Relaxed structures: RbLiSiF6

One point defect at a time was put into RbLiSiF6: F vacancy; F interstitial; O interstitial. The perfect cell has 27 atoms. Its lattice was held, and the atoms relaxed.

RbLiSiF6 (P312), relaxed in r2SCAN:
{"group": "P312", "cell": {"a": 5.017, "c": 6.012}, "sites": [["F", "6l", 0.3993, 0.0479, 0.6624], ["Li", "1d", "1/3", "2/3", 0.5], ["Rb", "1a", 0, 0, 0], ["Si", "1f", "2/3", "1/3", 0.5]]}

RbLiSiF6 (P312), relaxed in r2SCAN+D4:
{"group": "P312", "cell": {"a": 4.998, "c": 5.996}, "sites": [["F", "6l", 0.3985, 0.0469, 0.6628], ["Li", "1d", "1/3", "2/3", 0.5], ["Rb", "1a", 0, 0, 0], ["Si", "1f", "2/3", "1/3", 0.5]]}

A neutral F vacancy in RbLiSiF6 (P312), 27-atom cell, spin-polarized, relaxed in HSE06:
26
Lattice="2.5396 4.3987 -6.015 2.5396 -4.3987 -6.015 -5.0792 0 -6.015" pbc="T T T"
F -0.757 -1.767 -14.055
F -1.154 1.539 -14.043
Rb 0.074 -0.03 -12.063
F -1.414 -2.769 -10.051
F 0.794 -1.839 -9.998
F 3.189 0.213 -9.983
F -1.898 0.274 -10.025
F 1.173 1.507 -10.012
F -1.778 2.667 -9.989
Li -2.537 -1.442 -9.05
Li 0.046 2.83 -9.132
Si -0.056 -2.91 -8.993
Li 2.521 -1.492 -8.988
Si 2.555 1.444 -9.013
Si -2.532 1.488 -9.032
F -0.798 -1.66 -8.071
F -3.143 0.238 -8.069
F -1.141 1.577 -8.058
F 1.762 2.597 -8.054
F 1.343 -2.838 -7.978
F 1.92 0.205 -8.047
Rb -5.052 0.005 -6.024
Rb -0.023 0.017 -5.986
F 0.76 -1.781 -3.967
F 1.157 1.568 -3.981
F -2.003 0.142 -3.896

A neutral F vacancy in RbLiSiF6 (P312), 27-atom cell, spin-polarized, relaxed in PBEsol:
26
Lattice="2.5334 4.3879 -5.9539 2.5334 -4.3879 -5.9539 -5.0667 0 -5.9539" pbc="T T T"
F -0.768 -1.758 -13.893
F -1.14 1.537 -13.885
Rb 0.084 -0.024 -11.949
F -1.422 -2.76 -9.971
F 0.796 -1.814 -9.912
F 3.184 0.2 -9.896
F -1.88 0.265 -9.935
F 1.156 1.503 -9.924
F -1.767 2.673 -9.894
Li -2.536 -1.44 -8.958
Li 0.041 2.832 -9.023
Si -0.053 -2.905 -8.909
Li 2.519 -1.487 -8.897
Si 2.546 1.44 -8.921
Si -2.525 1.482 -8.936
F -0.808 -1.664 -7.963
F -3.142 0.222 -7.971
F 1.751 2.603 -7.956
F 1.352 -2.838 -7.885
F 1.908 0.196 -7.946
F -1.13 1.575 -7.949
Rb -5.04 0.002 -5.961
Rb -0.018 0.013 -5.926
F 1.146 1.562 -3.957
F 0.763 -1.768 -3.945
F -1.989 0.138 -3.889

A neutral F vacancy in RbLiSiF6 (P312), 27-atom cell, spin-polarized, relaxed in r2SCAN:
26
Lattice="2.5085 4.3448 -6.0119 2.5085 -4.3448 -6.0119 -5.017 0 -6.0119" pbc="T T T"
F -0.764 -1.736 -14.043
F -1.123 1.524 -14.036
Rb 0.08 -0.025 -12.06
F -1.413 -2.742 -10.048
F 0.787 -1.788 -9.994
F 3.156 0.193 -9.978
F -1.861 0.252 -10.018
F 1.136 1.488 -10.004
F -1.751 2.648 -9.979
Li 0.038 2.817 -9.107
Si -0.05 -2.881 -8.994
Li 2.492 -1.472 -8.987
Li -2.511 -1.428 -9.045
Si 2.52 1.428 -9.009
Si -2.503 1.464 -9.024
F -0.796 -1.642 -8.058
F -3.117 0.212 -8.062
F 1.353 -2.81 -7.983
F 1.885 0.192 -8.036
F -1.114 1.555 -8.043
F 1.733 2.588 -8.048
Rb -4.987 0.001 -6.018
Rb -0.019 0.013 -5.988
F 0.756 -1.744 -3.972
F 1.125 1.541 -3.981
F -1.956 0.138 -3.923

A neutral F vacancy in RbLiSiF6 (P312), 27-atom cell, spin-polarized, relaxed in r2SCAN+D4:
26
Lattice="2.499 4.3283 -5.996 2.499 -4.3283 -5.996 -4.9979 0 -5.996" pbc="T T T"
F -0.767 -1.728 -14.002
F -1.114 1.519 -13.996
Rb 0.091 -0.024 -12.033
F -1.413 -2.733 -10.024
F 0.782 -1.776 -9.966
F 3.145 0.189 -9.954
F -1.848 0.251 -9.994
F 1.125 1.483 -9.979
F -1.742 2.647 -9.95
Li 0.037 2.811 -9.081
Si -0.052 -2.874 -8.971
Li 2.48 -1.467 -8.963
Li -2.502 -1.422 -9.022
Si 2.509 1.422 -8.984
Si -2.493 1.46 -8.999
F 1.35 -2.804 -7.96
F -0.798 -1.641 -8.03
F -3.107 0.206 -8.04
F 1.877 0.187 -8.011
F -1.107 1.551 -8.016
F 1.723 2.581 -8.022
Rb -4.966 -0.002 -6.003
Rb -0.017 0.012 -5.973
F 0.753 -1.734 -3.964
F 1.118 1.537 -3.976
F -1.944 0.136 -3.921

A neutral F interstitial in RbLiSiF6 (P312), 27-atom cell, spin-polarized, relaxed in HSE06:
{"group": "R32", "cell": {"a": 8.797, "c": 18.045}, "sites": [["F", "3a", 0, 0, 0], ["F", "18f", 0.0777, 0.2299, 0.445], ["F", "18f", 0.082, 0.2367, 0.7781], ["F", "18f", 0.0859, 0.2334, 0.1153], ["Li", "3b", 0, 0, 0.5], ["Li", "6c", 0, 0, 0.1695], ["Rb", "9d", 0, 0.6607, 0], ["Si", "9e", 0, 0.332, 0.5]]}

A neutral F interstitial in RbLiSiF6 (P312), 27-atom cell, spin-polarized, relaxed in PBEsol:
{"group": "R32", "cell": {"a": 8.776, "c": 17.862}, "sites": [["F", "3b", 0, 0, 0.5], ["F", "18f", 0.0788, 0.229, 0.944], ["F", "18f", 0.0827, 0.2369, 0.2774], ["F", "18f", 0.0891, 0.2341, 0.6151], ["Li", "3a", 0, 0, 0], ["Li", "6c", 0, 0, 0.3326], ["Rb", "9e", 0, 0.6714, 0.5], ["Si", "9d", 0, 0.3315, 0]]}

A neutral F interstitial in RbLiSiF6 (P312), 27-atom cell, spin-polarized, relaxed in r2SCAN:
{"group": "R32", "cell": {"a": 8.69, "c": 18.036}, "sites": [["F", "3a", 0, 0, 0], ["F", "18f", 0.08, 0.2296, 0.4451], ["F", "18f", 0.0833, 0.2352, 0.7783], ["F", "18f", 0.0872, 0.2325, 0.1147], ["Li", "3b", 0, 0, 0.5], ["Li", "6c", 0, 0, 0.1685], ["Rb", "9d", 0, 0.6637, 0], ["Si", "9e", 0, 0.3323, 0.5]]}

A neutral F interstitial in RbLiSiF6 (P312), 27-atom cell, spin-polarized, relaxed in r2SCAN+D4:
{"group": "R32", "cell": {"a": 8.657, "c": 17.988}, "sites": [["F", "3b", 0, 0, 0.5], ["F", "18f", 0.08, 0.2291, 0.9449], ["F", "18f", 0.0835, 0.2349, 0.2781], ["F", "18f", 0.0876, 0.2322, 0.6147], ["Li", "3a", 0, 0, 0], ["Li", "6c", 0, 0, 0.3313], ["Rb", "9e", 0, 0.6633, 0.5], ["Si", "9d", 0, 0.3322, 0]]}

A neutral O interstitial in RbLiSiF6 (P312), 27-atom cell, relaxed in HSE06:
28
Lattice="2.5396 4.3987 -6.015 2.5396 -4.3987 -6.015 -5.0792 0 -6.015" pbc="T T T"
F 1.855 0.27 -14.161
F -0.676 -1.766 -14.131
F -1.112 1.762 -14.122
Rb -0.022 0.07 -12.101
F -1.411 -2.738 -10.061
F 0.788 -1.751 -10.061
F 1.209 1.669 -10.093
F -1.765 2.633 -10.108
F -1.857 0.236 -10.048
F 3.064 0.203 -9.769
Si -0.021 -2.898 -9.104
Li 2.594 -1.59 -9.079
Li -2.476 -1.394 -9.096
Si -2.474 1.477 -9.085
Si 2.582 1.661 -9.082
Li -0.016 3.003 -9.143
F 1.901 3.022 -8.358
F 1.386 -2.93 -8.169
F -1.068 1.598 -8.154
F -0.706 -1.731 -8.099
F -3.067 0.25 -8.073
O 1.709 0.836 -7.755
F 2.319 -0.412 -7.413
Rb 2.488 -4.324 -6.022
Rb -0.197 -0.017 -6.001
F 0.903 -1.847 -4.209
F -2.041 0.259 -4.115
F 1.189 1.514 -4.014

A neutral O interstitial in RbLiSiF6 (P312), 27-atom cell, relaxed in PBEsol:
28
Lattice="2.5334 4.3879 -5.9539 2.5334 -4.3879 -5.9539 -5.0667 0 -5.9539" pbc="T T T"
F -0.695 -1.751 -13.97
F 1.838 0.259 -14.006
F -1.074 1.767 -13.974
Rb -0.038 0.074 -11.985
F -1.413 -2.729 -9.986
F 0.8 -1.745 -9.98
F -1.843 0.229 -9.955
F 1.206 1.66 -10.009
F -1.759 2.639 -10.014
F 3.072 0.191 -9.676
Si -0.02 -2.896 -9.017
Li 2.577 -1.588 -8.994
Li -2.462 -1.385 -9.007
Si -2.475 1.475 -8.988
Si 2.589 1.657 -8.99
Li -0.015 2.984 -9.047
F 1.889 3.022 -8.254
F 1.394 -2.936 -8.075
F -0.704 -1.716 -8.01
F -3.071 0.24 -7.972
F -1.064 1.599 -8.046
O 1.727 0.88 -7.632
F 2.267 -0.442 -7.327
Rb 2.483 -4.316 -5.954
Rb -0.192 -0.013 -5.947
F 0.911 -1.829 -4.187
F -2.036 0.239 -4.094
F 1.174 1.506 -3.992

A neutral O interstitial in RbLiSiF6 (P312), 27-atom cell, relaxed in r2SCAN:
28
Lattice="2.5085 4.3448 -6.0119 2.5085 -4.3448 -6.0119 -5.017 0 -6.0119" pbc="T T T"
F 1.814 0.249 -14.158
F -0.682 -1.731 -14.122
F -1.073 1.74 -14.109
Rb -0.032 0.067 -12.098
F -1.409 -2.701 -10.065
F 0.79 -1.71 -10.051
F 1.194 1.654 -10.105
F -1.735 2.615 -10.102
F -1.817 0.217 -10.038
F 3.045 0.186 -9.762
Si -0.023 -2.864 -9.101
Li 2.555 -1.569 -9.067
Li -2.441 -1.374 -9.088
Si -2.445 1.456 -9.078
Si 2.563 1.646 -9.081
Li -0.015 2.963 -9.14
F 1.877 3.014 -8.364
F 1.382 -2.906 -8.161
F -0.708 -1.696 -8.093
F -3.041 0.23 -8.063
F -1.04 1.58 -8.141
O 1.675 0.855 -7.748
F 2.271 -0.432 -7.401
Rb 2.446 -4.277 -6.014
Rb -0.201 -0.027 -6
F 0.923 -1.809 -4.208
F -2.013 0.243 -4.12
F 1.159 1.485 -4.018

A neutral O interstitial in RbLiSiF6 (P312), 27-atom cell, relaxed in r2SCAN+D4:
28
Lattice="2.499 4.3283 -5.996 2.499 -4.3283 -5.996 -4.9979 0 -5.996" pbc="T T T"
F -0.68 -1.721 -14.083
F 1.805 0.244 -14.119
F -1.066 1.732 -14.067
Rb -0.028 0.066 -12.064
F 1.187 1.649 -10.084
F -1.725 2.607 -10.079
F -1.408 -2.69 -10.042
F 0.789 -1.698 -10.025
F -1.807 0.211 -10.012
F 3.036 0.18 -9.739
Si -0.024 -2.853 -9.077
Li -2.433 -1.369 -9.063
Si -2.435 1.45 -9.054
Si 2.554 1.64 -9.059
Li -0.014 2.952 -9.116
Li 2.545 -1.562 -9.04
F 1.87 3.009 -8.344
F 1.38 -2.894 -8.137
F -0.71 -1.687 -8.069
F -1.031 1.574 -8.116
F -3.032 0.226 -8.037
O 1.663 0.851 -7.729
F 2.266 -0.43 -7.373
Rb 2.431 -4.263 -5.997
Rb -0.203 -0.029 -5.983
F 0.926 -1.8 -4.2
F -2.005 0.24 -4.113
F 1.151 1.479 -4.01
